Relaxed structures: CdZnS2

In CdZnS2, every Cd atom was replaced by Be or Pb. Each began in the structure of CdZnS2, and the atoms and the lattice relaxed within its symmetry.

BeZnS2 (P-4m2), relaxed in PBE (ABINIT):
{"group": "P-4m2", "cell": {"a": 3.626, "c": 5.225}, "sites": [["Be", "1c", 0.5, 0.5, 0.5], ["S", "2g", 0, 0.5, 0.7208], ["Zn", "1a", 0, 0, 0]]}

PbZnS2 (P-4m2), unstable to distortion according to a learned potential, relaxed in PBEsol (VASP):
{"group": "P-4m2", "cell": {"a": 4.034, "c": 6.357}, "sites": [["Pb", "1c", 0.5, 0.5, 0.5], ["S", "2g", 0, 0.5, 0.808], ["Zn", "1a", 0, 0, 0]]}

PbZnS2 (P-4m2), unstable to distortion according to a learned potential, relaxed in PBE (ABINIT):
{"group": "P-4m2", "cell": {"a": 4.127, "c": 6.395}, "sites": [["Pb", "1c", 0.5, 0.5, 0.5], ["S", "2g", 0, 0.5, 0.8073], ["Zn", "1a", 0, 0, 0]]}

PbZnS2 (P-4m2), held on the lattice of CdZnS2, relaxed in PBEsol (VASP):
{"group": "P-4m2", "cell": {"a": 3.933, "c": 5.656}, "sites": [["Pb", "1c", 0.5, 0.5, 0.5], ["S", "2g", 0, 0.5, 0.8157], ["Zn", "1a", 0, 0, 0]]}

PbZnS2 (P-4m2), held on the lattice of CdZnS2, relaxed in PBE (ABINIT):
{"group": "P-4m2", "cell": {"a": 3.998, "c": 5.741}, "sites": [["Pb", "1c", 0.5, 0.5, 0.5], ["S", "2g", 0, 0.5, 0.8147], ["Zn", "1a", 0, 0, 0]]}
